Relaxed structures: SrGeN2

In SrGeN2, a fraction x of the Ge atoms was replaced by Si. Every composition used one cell of 8 atoms with 2 of these sites, and the atoms and the lattice relaxed.

SrGeN2 (I-42d), relaxed in TM (VASP):
{"group": "I-42d", "cell": {"a": 5.69, "c": 7.032}, "sites": [["Ge", "4b", 0, 0, 0.5], ["N", "8d", 0.1525, 0.25, 0.625], ["Sr", "4a", 0, 0, 0]]}

SrGeN2 (I-42d), relaxed in r2SCAN+D3(BJ) (our DFT code):
{"group": "I-42d", "cell": {"a": 5.636, "c": 7.122}, "sites": [["Ge", "4b", 0, 0, 0.5], ["N", "8d", 0.1509, 0.25, 0.625], ["Sr", "4a", 0, 0, 0]]}

Sr2SiGeN4 (I-4), relaxed in TM (VASP):
{"group": "I-4", "cell": {"a": 5.582, "c": 7.001}, "sites": [["Ge", "2d", 0, 0.5, 0.75], ["N", "8g", 0.1397, 0.2398, 0.6209], ["Si", "2b", 0, 0, 0.5], ["Sr", "2a", 0, 0, 0], ["Sr", "2c", 0, 0.5, 0.25]]}

Sr2SiGeN4 (I-4), relaxed in r2SCAN+D3(BJ) (our DFT code):
{"group": "I-4", "cell": {"a": 5.526, "c": 7.092}, "sites": [["Ge", "2d", 0, 0.5, 0.75], ["N", "8g", 0.1384, 0.2402, 0.6211], ["Si", "2b", 0, 0, 0.5], ["Sr", "2a", 0, 0, 0], ["Sr", "2c", 0, 0.5, 0.25]]}

SrSiN2 (I-42d), relaxed in TM (VASP):
{"group": "I-42d", "cell": {"a": 5.453, "c": 7.041}, "sites": [["N", "8d", 0.1242, 0.25, 0.625], ["Si", "4b", 0, 0, 0.5], ["Sr", "4a", 0, 0, 0]]}
